Relaxed structures: NbPt3

Films of NbPt3 with (100) faces were cut to different thicknesses. Each has the bulk's composition, and bare surfaces. The in-plane lattice was held at the bulk's, and all atoms relaxed.

NbPt3 (Pmmn), relaxed in r2SCAN+SOC:
{"group": "Pmmn", "origin": 2, "cell": {"a": 4.585, "b": 5.567, "c": 4.893}, "sites": [["Nb", "2a", 0.25, 0.25, 0.1586], ["Pt", "2b", 0.25, 0.75, 0.1602], ["Pt", "4e", 0.25, 0.5001, 0.6655]]}

The (100) surface of NbPt3 (Pmmn), 4.6 Å film, relaxed in r2SCAN:
8
Lattice="5.5691 0 0 0 4.8952 0 0 0 15.2781" pbc="T T F"
Pt 2.785 4.153 6.373
Pt 1.423 1.623 6.475
Pt 4.146 1.623 6.475
Nb 0 4.176 6.74
Nb 2.785 0.72 8.538
Pt 1.361 3.272 8.803
Pt 4.208 3.272 8.803
Pt 0 0.742 8.905

The (100) surface of NbPt3 (Pmmn), 4.6 Å film, relaxed in PBEsol:
8
Lattice="5.541 0 0 0 4.8715 0 0 0 15.2781" pbc="T T F"
Pt 2.77 4.115 6.422
Pt 1.416 1.605 6.495
Pt 4.125 1.605 6.495
Nb 0 4.14 6.712
Nb 2.77 0.731 8.566
Pt 1.355 3.266 8.783
Pt 4.186 3.266 8.783
Pt 0 0.756 8.856

The (100) surface of NbPt3 (Pmmn), 4.6 Å film, relaxed in r2SCAN+SOC:
8
Lattice="5.5671 0 0 0 4.8931 0 0 0 15.2781" pbc="T T F"
Pt 2.784 4.137 6.399
Pt 1.423 1.622 6.469
Pt 4.144 1.622 6.469
Nb 0 4.149 6.735
Nb 2.784 0.744 8.543
Pt 1.36 3.271 8.809
Pt 4.207 3.271 8.809
Pt 0 0.756 8.879

The (100) surface of NbPt3 (Pmmn), 6.8 Å film, relaxed in r2SCAN:
12
Lattice="5.5691 0 0 0 4.8952 0 0 0 17.5561" pbc="T T F"
Pt 1.435 1.609 6.521
Pt 4.134 1.609 6.521
Pt 2.785 4.122 6.459
Nb 0 4.106 6.628
Pt 0 0.796 8.778
Nb 2.785 0.79 8.778
Pt 1.392 3.301 8.778
Pt 4.177 3.301 8.778
Nb 0 4.106 10.928
Pt 1.435 1.609 11.035
Pt 4.134 1.609 11.035
Pt 2.785 4.122 11.097

The (100) surface of NbPt3 (Pmmn), 6.8 Å film, relaxed in PBEsol:
12
Lattice="5.541 0 0 0 4.8715 0 0 0 17.5561" pbc="T T F"
Pt 1.426 1.602 6.541
Pt 4.115 1.602 6.541
Pt 2.77 4.099 6.484
Nb 0 4.085 6.631
Pt 0 0.796 8.778
Nb 2.77 0.792 8.778
Pt 1.384 3.282 8.778
Pt 4.157 3.282 8.778
Nb 0 4.085 10.925
Pt 1.426 1.602 11.016
Pt 4.115 1.602 11.016
Pt 2.77 4.099 11.072

The (100) surface of NbPt3 (Pmmn), 6.8 Å film, relaxed in r2SCAN+SOC:
12
Lattice="5.5671 0 0 0 4.8931 0 0 0 17.5561" pbc="T T F"
Pt 1.436 1.61 6.522
Pt 4.131 1.61 6.522
Pt 2.784 4.121 6.464
Nb 0 4.102 6.626
Pt 0 0.799 8.778
Nb 2.784 0.79 8.778
Pt 1.391 3.296 8.778
Pt 4.176 3.296 8.778
Nb 0 4.102 10.93
Pt 1.436 1.61 11.034
Pt 4.131 1.61 11.034
Pt 2.784 4.121 11.092

The (100) surface of NbPt3 (Pmmn), 9.1 Å film, relaxed in r2SCAN:
16
Lattice="5.5691 0 0 0 4.8952 0 0 0 19.8342" pbc="T T F"
Pt 2.785 4.143 6.441
Pt 1.433 1.632 6.491
Pt 4.136 1.632 6.491
Nb 0 4.168 6.644
Nb 2.785 0.785 8.691
Pt 0 0.753 8.819
Pt 1.385 3.26 8.78
Pt 4.184 3.26 8.78
Pt 2.785 4.142 11.016
Pt 1.399 1.636 11.054
Pt 4.17 1.636 11.054
Nb 0 4.11 11.143
Nb 2.785 0.727 13.191
Pt 1.351 3.263 13.343
Pt 4.218 3.263 13.343
Pt 0 0.752 13.393

The (100) surface of NbPt3 (Pmmn), 9.1 Å film, relaxed in PBEsol:
16
Lattice="5.541 0 0 0 4.8715 0 0 0 19.8342" pbc="T T F"
Pt 1.425 1.622 6.526
Pt 4.116 1.622 6.526
Pt 2.77 4.115 6.477
Nb 0 4.137 6.646
Nb 2.77 0.785 8.716
Pt 0 0.766 8.815
Pt 1.379 3.251 8.79
Pt 4.162 3.251 8.79
Pt 1.392 1.62 11.044
Pt 4.149 1.62 11.044
Pt 2.77 4.106 11.02
Nb 0 4.087 11.119
Nb 2.77 0.734 13.188
Pt 1.345 3.249 13.308
Pt 4.195 3.249 13.308
Pt 0 0.756 13.357

The (100) surface of NbPt3 (Pmmn), 9.1 Å film, relaxed in r2SCAN+SOC:
16
Lattice="5.5671 0 0 0 4.8931 0 0 0 19.8342" pbc="T T F"
Pt 2.784 4.136 6.449
Pt 1.433 1.629 6.496
Pt 4.134 1.629 6.496
Nb 0 4.155 6.638
Nb 2.784 0.783 8.701
Pt 0 0.765 8.808
Pt 1.385 3.262 8.782
Pt 4.182 3.262 8.782
Pt 2.784 4.128 11.027
Pt 1.398 1.631 11.052
Pt 4.169 1.631 11.052
Nb 0 4.11 11.133
Nb 2.784 0.738 13.196
Pt 1.351 3.264 13.338
Pt 4.217 3.264 13.338
Pt 0 0.757 13.385
